Trigonal BaSrAl2Ga2O8 from first principles

This crystal was modelled from BaSrAl4O8 (P-31m) by replacing 50% of the Al by Ga in an ordered pattern.

We optimised the atoms and lattice with plane-wave r2SCAN in our DFT code, keeping the symmetry. We then ran G0W0@r2SCAN (VASP) on the result. For comparison we relaxed it with PBEsol (our DFT code) and the machine-learned potential MACE-MPA-0.

Computing times, on virtual CPUs of a shared AMD EPYC server
Method | k-points | One run
r2SCAN (our DFT code) | 5×5×3 | 34 s on 1 CPU
PBEsol (our DFT code) | 5×5×3 | 26 s on 1 CPU
r2SCAN+D4 (our DFT code) | 5×5×3 | 16 s on 1 CPU
rMS-RPBEl (VASP) | 5×5×3 | not given
HSE06 (VASP) | 3×3×2 | not given
DSH (our DFT code) | 3×3×2 | 68 s on 1 CPU
G0W0@r2SCAN (VASP) | 3×3×2 | not given
evGW@r2SCAN (VASP) | 3×3×2 | not given
MACE-MPA-0 | n/a | under 1 s on 1 CPU
One run is the wall time to compute the 14-atom cell from scratch, at fixed geometry with those k-points, plus any analysis of its bands, orbitals and charges, which differs between methods. One run of DSH (our DFT code) leaves out the run for its permittivity.

The G0W0@r2SCAN gap is rough, as its basis and k-mesh aren't fully converged.

The crystal is trigonal, P-3 (No. 147), with a = 5.324 Å, c = 8.016 Å. Its sites are O 2d (2/3, 1/3, 0.005), 6g (0.3588, 0.0102, 0.289); Ga 2d (1/3, 2/3, 0.223); Al 2d (2/3, 1/3, 0.223); Sr 1b (0, 0, 1/2); Ba 1a (0, 0, 0). Sr has 6 O at 2.53 Å; Al has 4 O at 1.74 to 1.76 Å; Ga has 4 O at 1.83 to 1.84 Å.

At 0 K, r2SCAN finds no imaginary vibration at the zone centre.

Band gap (eV): r2SCAN gives 4.34, G0W0@r2SCAN gives 6.09, PBEsol gives 3.59
Formation energy (eV/atom): r2SCAN gives −2.891, PBEsol gives −2.684, MACE-MPA-0 gives −2.791
Volume per atom (Å³): r2SCAN gives 14.05, PBEsol gives 13.96, MACE-MPA-0 gives 14.58
Mean static permittivity: r2SCAN gives 13.7, PBEsol gives 21.3
Bulk modulus (GPa): PBEsol gives 101, MACE-MPA-0 gives 90
Harmonic-mean electron mass (m_e): r2SCAN gives 0.397, PBEsol gives 0.377
Mean electronic permittivity: r2SCAN gives 3.07, PBEsol gives 3.32

In r2SCAN the gap is direct; the valence edge is mainly O p. evGW@r2SCAN tends to overestimate gaps. The self-consistent evGW@r2SCAN in the program VASP gives a band gap of 6.75 eV.